Crystal record: V3Ni3Sb4 (I-4)

The starting structure is that of Zr3Ni3Sb4 (I-43d), with Zr replaced by V.

Method
VASP relaxed the atoms and the lattice in PBE, with PBE PAW potentials (V_pv, Ni_pv, Sb), a 520 eV cutoff, Gaussian smearing of 0.1 eV and 4×4×4 k-points along the computed cell's own vectors. The spins are collinear and spin–orbit coupling is left out, so no moment has an orbital part. An atom's moment is the part within a sphere round it, so the atoms' moments needn't add up to the cell's. In a test, such moments on V to Ni lay typically 0.2 to 0.4 μB from measured ordered moments. In a test, a search of spin orders like the one below ended with antiparallel spins for three in four known antiferromagnets, and with parallel ones for seven in eight ferromagnets.

Computing times, on virtual CPUs of a shared server
Method | k-points | Work | Runs | Total CPU time
PBE (VASP) | 4×4×4 | 1 cell of 20 atoms, relaxed | 11 | 6.6 h
A total includes any relaxation, mostly from another method's geometry, and further runs for band edges, spin states, other properties or references, whose cells and meshes can differ.

A machine-learned potential finds that the relaxed structure, once disturbed, distorts and gains about 13 meV per atom or more. The relaxed crystal lies within 0.1 Å of the higher symmetry I-43d. In a test of crystals so near a higher symmetry, about one in twenty had stopped over 1 meV per atom short of its minimum. The PBE formation energy is against the pure elements, each relaxed by the same method, and has no fitted corrections. In a test on known compounds, such values lay typically 0.05 eV per atom from measured enthalpies, and over 0.18 in one case of ten.

Results
Net spin moment of the 20-atom cell: PBE gives 5.86 μB
Formation energy: PBE gives 0.036 eV/atom
Volume: PBE gives 17.33 Å³ per atom

In PBE the state given has antiparallel spins that don't cancel, and no gap or one of under 0.1 eV. Its spins started with sizes of 2.5 μB on V. The crystal was first relaxed from a start with parallel spins, and two other patterns of signs were then tried at that geometry. The lower lay 8 meV per atom of V below the first state, so it was relaxed in its turn and is the one given. The first had parallel spins, with a net moment of 6.65 μB for this cell. So small a difference leaves the true order open. The relaxation kept the symmetry of the atoms and their starting spins. Any distortions of under 0.02 Å were then averaged out. The crystal started in the space group I-43d and ended in I-4. That change may belong to this one state at 0 K, and need not be seen in a sample.

As the formation energy is positive, the crystal is unstable against its elements in this method.

Structure
The crystal is tetragonal, I-4 (No. 82), with a = 8.844 Å, c = 8.862 Å. These and the sites are of the conventional cell, and the computed one has 20 atoms.

Element | Site | Position | Spin moment in PBE (μB)
V | 2c | 0, 1/2, 1/4 | 1.72
V | 8g | 0.3746, 0.2523, 0.1244 | 1.56
V | 2a | 0, 0, 0 | −1.54
Ni | 8g | 0.2541, 0.3756, 0.3742 | −0.07
Ni | 2b | 0, 0, 1/2 | −0.03
Ni | 2d | 1/2, 0, 1/4 | −0.05
Sb | 8g | 0.0850, 0.1672, 0.2928 | −0.06
Sb | 8g | 0.6653, 0.0823, 0.0405 | −0.07